Orthorhombic Fe3CoPtNi3 from first principles

The starting structure is that of Fe3Pt2Ni3 (Pmmm), with 1/2 of the Pt replaced by Co in one ordered arrangement.

The geometry is from r2SCAN (VASP, 450 eV cutoff) under symmetry constraints. Values from PBEsol (GPAW), the machine-learned potential PET-OMat-S and GAM (VASP) follow a separate relaxation.

Computing times, on virtual CPUs of a shared AMD EPYC server
Method | k-points | One run
r2SCAN (VASP) | 10×10×5 | not given
r2SCAN (GPAW) | 10×10×5 | 34 min on 8 CPUs
PBEsol (GPAW) | 10×10×5 | 12 min on 8 CPUs
GAM (VASP) | 10×10×5 | not given
PET-OMat-S | n/a | under 1 s on 1 CPU
One run is the wall time to compute the 8-atom cell from scratch, at fixed geometry with those k-points, plus any analysis of its bands, orbitals and charges, which differs between methods.

r2SCAN tends to overstate a metal's moments. GAM is a nonseparable gradient functional of the Minnesota family, made for molecules, including those with transition metals. The density of states is a broadened average over interpolated bands, and can be 20% or more from the value at the Fermi level itself. Bulk Fe3CoPtNi3 was computed with parallel spins. At its relaxed geometry under PBEsol, one antiparallel start ends about 70 meV per magnetic atom higher, and no other order was tried.

Property | r2SCAN | PBEsol | PET-OMat-S | GAM
Formation energy (eV/atom) | −0.141 | −0.074 | −0.089 | −0.106
Spin moment per atom (μB) | 1.67 | 1.50 | n/a | 1.66
Volume per atom (Å³) | 11.81 | 11.47 | 11.85 | 12.24
Bulk modulus (GPa) | n/a | n/a | 134 | n/a
Density of states at E_F (states/eV per atom) | 0.74 | 0.82 | n/a | 0.91

It has no band gap in r2SCAN, and the states at the Fermi level are mainly Fe d and Ni d. In GPAW, r2SCAN gives a density of states at E_F of 0.67 states/eV per atom.

At 0 K, PET-OMat-S finds no imaginary vibration in a supercell of 32 atoms.

The crystal is orthorhombic (Pmm2). Its primitive cell in fractional coordinates:
a, b, c = 3.665, 3.512, 7.344 Å; α, β, γ = 90°, 90°, 90°
Fe 0.5 0.5 0.243
Fe 0.5 0.5 0.7572
Fe 0 0.5 0.4877
Co 0 0 0.2456
Ni 0 0.5 0.0113
Ni 0.5 0 0.4971
Ni 0.5 0 0.0061
Pt 0 0 0.752